Relaxed structures: GaIn2P2As

One point defect at a time was put into GaIn2P2As: In vacancy (next to 4 P); P vacancy (next to 1 Ga and 3 In); Ga vacancy. The perfect cell has 24 atoms. Its lattice was held, and the atoms relaxed.

A neutral In vacancy (next to 4 P) in GaIn2P2As (P3m1), 24-atom cell, relaxed in LDA (VASP):
{"group": "P3m1", "cell": {"a": 8.146, "c": 9.982}, "sites": [["As", "1c", "2/3", "1/3", 0.0624], ["As", "3d", 0.1649, 0.3299, 0.0728], ["Ga", "1b", "1/3", "2/3", 0.9969], ["Ga", "3d", 0.3294, 0.1647, 0.982], ["In", "1c", "2/3", "1/3", 0.3292], ["In", "3d", 0.1599, 0.3197, 0.3404], ["In", "3d", 0.5042, 0.0084, 0.6775], ["P", "1a", 0, 0, 0.4529], ["P", "1b", "1/3", "2/3", 0.7602], ["P", "3d", 0.0006, 0.5003, 0.4208], ["P", "3d", 0.299, 0.1495, 0.7484]]}

A neutral P vacancy (next to 1 Ga and 3 In) in GaIn2P2As (P3m1), 24-atom cell, spin-polarized, relaxed in LDA (VASP):
{"group": "P3m1", "cell": {"a": 8.146, "c": 9.982}, "sites": [["As", "1b", "1/3", "2/3", 0.0755], ["As", "3d", 0.3316, 0.1658, 0.0644], ["Ga", "1a", 0, 0, 0.9776], ["Ga", "3d", 0.0015, 0.5008, 0.9907], ["In", "1b", "1/3", "2/3", 0.3437], ["In", "1c", "2/3", "1/3", 0.6724], ["In", "3d", 0.1511, 0.3023, 0.684], ["In", "3d", 0.3293, 0.1647, 0.3297], ["P", "1c", "2/3", "1/3", 0.4144], ["P", "3d", 0.0034, 0.5017, 0.7567], ["P", "3d", 0.1643, 0.3285, 0.4268]]}

A neutral Ga vacancy in GaIn2P2As (P3m1), 24-atom cell, relaxed in LDA (VASP):
{"group": "P3m1", "cell": {"a": 8.146, "c": 9.982}, "sites": [["As", "1b", "1/3", "2/3", 0.0708], ["As", "3d", 0.316, 0.158, 0.0593], ["Ga", "3d", 0.5021, 0.0041, 0.9938], ["In", "1b", "1/3", "2/3", 0.3381], ["In", "1c", "2/3", "1/3", 0.6704], ["In", "3d", 0.1582, 0.3165, 0.6791], ["In", "3d", 0.3316, 0.1658, 0.3234], ["P", "1a", 0, 0, 0.8044], ["P", "1c", "2/3", "1/3", 0.4145], ["P", "3d", 0.002, 0.501, 0.7583], ["P", "3d", 0.164, 0.3281, 0.4221]]}
